Monoclinic ScIn4N5 from first principles

The starting structure is that of InN (F-43m), with 1/5 of the In replaced by Sc in one ordered arrangement.

Method
We optimised the atoms and lattice with plane-wave HSE06, keeping the symmetry. For comparison we relaxed it with r2SCAN, the machine-learned potential PET-OMAD-S and r2SCAN+D3(BJ)-ATM.

Computing times, on virtual CPUs of a shared AMD EPYC server
Method | k-points | One run
HSE06 | 7×7×7 | 78 s on 8 CPUs
r2SCAN | 7×7×7 | 2.3 min on 1 CPU
r2SCAN+D3(BJ)-ATM | 7×7×7 | 66 s on 1 CPU
HISS | 4×4×4 | 63 s on 2 CPUs
PET-OMAD-S | n/a | under 1 s on 1 CPU
One run is the wall time to compute the 10-atom cell from scratch, at fixed geometry with those k-points, plus any analysis of its bands, orbitals and charges, which differs between methods.

Structure
The crystal is monoclinic, Cm (No. 8), with a = 11.627 Å, b = 3.515 Å, c = 8.582 Å, β = 119.6°. Its sites are N 2a (0.0015, 0, 0.757), 2a (0.5945, 0, 0.141), 2a (0.1993, 0, 0.549), 2a (0.8055, 0, 0.952), 2a (0.3989, 0, 0.350); Sc 2a (0.0009, 0, 0.001); In 2a (0.5990, 0, 0.397), 2a (0.2012, 0, 0.801), 2a (0.7978, 0, 0.198), 2a (0.4014, 0, 0.603). Sc has 4 N at 2.09 to 2.10 Å; In has 4 N at 2.15 to 2.17 Å.

Stability
At 0 K, PBEsol in a DFT program finds no imaginary vibration at the zone centre.

Properties
Property | HSE06 | r2SCAN | PET-OMAD-S | r2SCAN+D3(BJ)-ATM
Band gap (eV) | 1.44 | 0.81 | n/a | 0.83
Formation energy (eV/atom) | −0.282 | −0.437 | −0.350 | −0.472
Volume per atom (Å³) | 15.24 | 15.36 | 15.25 | 15.25
Bulk modulus (GPa) | n/a | n/a | 133 | n/a
Harmonic-mean electron mass (m_e) | n/a | 0.152 | n/a | 0.155
Shear modulus (GPa) | n/a | n/a | 47 | n/a

The hybrid HISS in a DFT program disagrees on the band gap, giving 2.07 eV.